Relaxed structures: Sr2MgRhO6

Films of Sr2MgRhO6 with (100) faces were cut to different thicknesses. Each has the bulk's composition, and bare surfaces. The in-plane lattice was held at the bulk's, and all atoms relaxed.

The (100) surface of Sr2MgRhO6 (I4/m), 5.5 Å film, spin-polarized, not the ground state, relaxed in r2SCAN:
20
Lattice="7.9538 0 0 0 5.5285 0 0 0 18.1699" pbc="T T F"
O 3.977 1.001 6.685
O 0 4.49 6.704
Sr 2.003 0.088 7.658
Sr 5.95 0.088 7.658
O 1.901 2.867 7.727
O 6.053 2.867 7.727
Mg 3.977 2.6 7.773
Rh 0 3.017 7.821
O 0 1.279 8.732
O 3.977 4.404 8.691
O 3.977 1.485 9.438
O 0 3.889 9.479
Rh 3.977 5.276 10.348
Mg 0 0.164 10.397
O 2.076 5.425 10.443
O 5.878 5.425 10.443
Sr 1.973 2.676 10.512
Sr 5.98 2.676 10.512
O 0 1.763 11.485
O 3.977 3.803 11.466

The (100) surface of Sr2MgRhO6 (I4/m), 5.5 Å film, spin-polarized, not the ground state, relaxed in PBEsol:
20
Lattice="7.9098 0 0 0 5.5024 0 0 0 18.1699" pbc="T T F"
O 3.955 0.981 6.704
O 0 4.441 6.691
Sr 2.006 0.071 7.633
Sr 5.904 0.071 7.633
O 1.904 2.859 7.749
O 6.006 2.859 7.749
Mg 3.955 2.571 7.795
Rh 0 2.989 7.825
O 0 1.234 8.648
O 3.955 4.403 8.692
O 3.955 1.517 9.522
O 0 3.85 9.477
Rh 3.955 5.265 10.345
Mg 0 0.18 10.375
O 2.051 5.394 10.421
O 5.859 5.394 10.421
Sr 1.949 2.68 10.537
Sr 5.96 2.68 10.537
O 0 1.77 11.466
O 3.955 3.813 11.479

The (100) surface of Sr2MgRhO6 (I4/m), 8.3 Å film, spin-polarized, not the ground state, relaxed in r2SCAN:
30
Lattice="7.9538 0 0 0 5.5285 0 0 0 20.9211" pbc="T T F"
O 3.977 0.962 6.686
O 0 4.411 6.714
Mg 3.977 2.669 7.7
O 1.915 2.826 7.693
O 6.039 2.826 7.693
Sr 2.031 0.017 7.796
Sr 5.922 0.017 7.796
Rh 0 2.936 7.8
O 0 1.2 8.679
O 3.977 4.278 8.911
O 3.977 1.457 9.224
O 0 3.826 9.422
Mg 0 0 10.461
O 2.027 0 10.461
Rh 3.977 0 10.461
O 5.927 0 10.461
Sr 2.106 2.764 10.461
Sr 5.848 2.764 10.461
O 0 1.703 11.499
O 3.977 4.071 11.697
O 3.977 1.25 12.01
O 0 4.328 12.242
Rh 0 2.593 13.121
Sr 2.031 5.511 13.125
Sr 5.922 5.511 13.125
O 1.915 2.702 13.228
O 6.039 2.702 13.228
Mg 3.977 2.859 13.221
O 0 1.118 14.207
O 3.977 4.567 14.235

The (100) surface of Sr2MgRhO6 (I4/m), 8.3 Å film, spin-polarized, not the ground state, relaxed in PBEsol (doubtful):
30
Lattice="7.9098 0 0 0 5.5024 0 0 0 20.9211" pbc="T T F"
O 3.955 0.944 6.7
O 0 4.426 6.751
Sr 2.04 0.044 7.743
Sr 5.87 0.044 7.743
Mg 3.955 2.631 7.683
O 1.9 2.826 7.705
O 6.01 2.826 7.705
Rh 0 2.934 7.825
O 0 1.197 8.692
O 3.955 4.304 8.899
O 3.955 1.504 9.305
O 0 3.791 9.46
Mg 0 0 10.461
O 2.019 0 10.461
Rh 3.955 0 10.461
O 5.89 0 10.461
Sr 2.074 2.751 10.461
Sr 5.835 2.751 10.461
O 0 1.712 11.461
O 3.955 3.998 11.616
O 3.955 1.198 12.022
O 0 4.306 12.23
Rh 0 2.569 13.096
O 1.9 2.676 13.216
O 6.01 2.676 13.216
Mg 3.955 2.871 13.238
Sr 2.04 5.459 13.178
Sr 5.87 5.459 13.178
O 0 1.077 14.17
O 3.955 4.558 14.222

The (100) surface of Sr2MgRhO6 (I4/m), 11.0 Å film, spin-polarized, not the ground state, relaxed in r2SCAN:
40
Lattice="7.9538 0 0 0 5.5285 0 0 0 23.6723" pbc="T T F"
O 3.977 0.957 6.707
O 0 4.429 6.683
Mg 3.977 2.671 7.733
O 1.907 2.823 7.657
O 6.047 2.823 7.657
Sr 2.004 0.018 7.814
Sr 5.95 0.018 7.814
Rh 0 2.951 7.77
O 0 1.232 8.697
O 3.977 4.299 8.877
O 3.977 1.451 9.239
O 0 3.864 9.379
O 2.034 5.515 10.431
Rh 3.977 5.475 10.45
O 5.92 5.515 10.431
Mg 0 0.067 10.456
Sr 2.027 2.745 10.518
Sr 5.927 2.745 10.518
O 3.977 3.97 11.627
O 0 1.624 11.7
O 3.977 1.14 11.972
O 0 4.323 12.045
Sr 1.95 0.019 13.155
Sr 6.004 0.019 13.155
Mg 3.977 2.697 13.217
Rh 0 2.818 13.222
O 1.943 2.778 13.242
O 6.011 2.778 13.242
O 3.977 4.429 14.294
O 0 1.314 14.434
O 0 3.994 14.796
O 3.977 1.532 14.975
Mg 0 0.093 15.939
Sr 1.973 2.746 15.858
Sr 5.981 2.746 15.858
Rh 3.977 5.342 15.903
O 2.07 5.47 16.015
O 5.884 5.47 16.015
O 0 1.807 16.965
O 3.977 3.864 16.989

The (100) surface of Sr2MgRhO6 (I4/m), 11.0 Å film, spin-polarized, not the ground state, relaxed in PBEsol (doubtful):
40
Lattice="7.9098 0 0 0 5.5024 0 0 0 23.6723" pbc="T T F"
O 0 4.426 6.722
O 3.955 0.926 6.754
Mg 3.955 2.631 7.716
O 1.897 2.835 7.695
O 6.013 2.835 7.695
Sr 2.016 0.032 7.777
Sr 5.894 0.032 7.777
Rh 0 2.953 7.82
O 0 1.222 8.694
O 3.955 4.28 8.889
O 3.955 1.469 9.3
O 0 3.832 9.436
Rh 3.955 5.445 10.441
O 2.022 5.489 10.435
O 5.888 5.489 10.435
Mg 0 0.08 10.454
Sr 2.016 2.734 10.531
Sr 5.894 2.734 10.531
O 3.955 3.929 11.612
O 0 1.648 11.678
O 3.955 1.104 11.994
O 0 4.325 12.06
Sr 1.939 0.017 13.142
Sr 5.971 0.017 13.142
Mg 3.955 2.671 13.218
Rh 0 2.808 13.231
O 1.933 2.764 13.237
O 5.976 2.764 13.237
O 3.955 4.422 14.237
O 0 1.283 14.372
O 0 3.973 14.783
O 3.955 1.529 14.978
Sr 1.939 2.72 15.896
Sr 5.971 2.72 15.896
Rh 3.955 5.301 15.852
Mg 0 0.121 15.957
O 2.058 5.419 15.977
O 5.852 5.419 15.977
O 0 1.825 16.918
O 3.955 3.827 16.95
